Triclinic MgSc2Se2Te2 from first principles

This crystal was built from MgGa2Se2Te2 (P1) by replacing Ga by Sc.

Method
We optimised the atoms and lattice with plane-wave r2SCAN in our DFT code. We then ran the hybrid HSE06 (our DFT code) on the result. For comparison we relaxed it with PBEsol (our DFT code) and the machine-learned potential PET-OMat-S.

Computing times, on virtual CPUs of a shared AMD EPYC server
Method | k-points | One run
r2SCAN (our DFT code) | 5×5×5 | 2.3 min on 1 CPU
PBEsol (our DFT code) | 5×5×5 | 88 s on 1 CPU
HSE06 (our DFT code) | 3×3×3 | 67 s on 1 CPU
DD-RSH-CAM (VASP) | 3×3×3 | not given
PET-OMat-S | n/a | under 1 s on 1 CPU
One run is the wall time to compute the 7-atom cell from scratch, at fixed geometry with those k-points, plus any analysis of its bands, orbitals and charges, which differs between methods. One run of DD-RSH-CAM (VASP) leaves out the run for its permittivity.

Spin-orbit coupling is left out of the properties listed below, though the crystal holds Te.

Structure
The crystal is triclinic (P1). Its primitive cell in POSCAR format:
MgSc2Se2Te2
1.0
6.0953 0.0088 -0.0417
-0.0037 6.2238 -0.0415
-3.0199 -2.9964 6.2047
Mg Sc Se Te
1 2 2 2
Direct
0.0021 0.007 0.0019
0.278 0.7729 0.499
0.5 0.5417 0.9965
0.3748 0.8886 0.2429
0.6289 0.6535 0.7546
0.1085 0.1495 0.7316
0.873 0.3984 0.2678

Mg has 2 Se at 2.59 to 2.60 and 2 Te at 2.81 Å; Sc has 2 Se at 2.57 and 2 Te at 2.79 to 2.80 Å.

Stability
At 0 K, r2SCAN finds no imaginary vibration at the zone centre.

Properties
Band gap (eV): r2SCAN gives 1.95, HSE06 gives 2.44, PBEsol gives 1.59
Formation energy (eV/atom): r2SCAN gives −1.358, PBEsol gives −1.080, PET-OMat-S gives −1.140
Volume per atom (Å³): r2SCAN gives 33.41, PBEsol gives 31.78, PET-OMat-S gives 33.89
Mean static permittivity: r2SCAN gives 8.4, PBEsol gives 9.5
Bulk modulus (GPa): PBEsol gives 20, PET-OMat-S gives 18
Harmonic-mean electron mass (m_e): r2SCAN gives 1.390, PBEsol gives 1.353

In r2SCAN the gap is indirect; the valence edge is mainly Te p; the conduction edge is mainly Sc d. mBEEF in the program VASP has no result, as its relaxation didn't settle in 14 steps.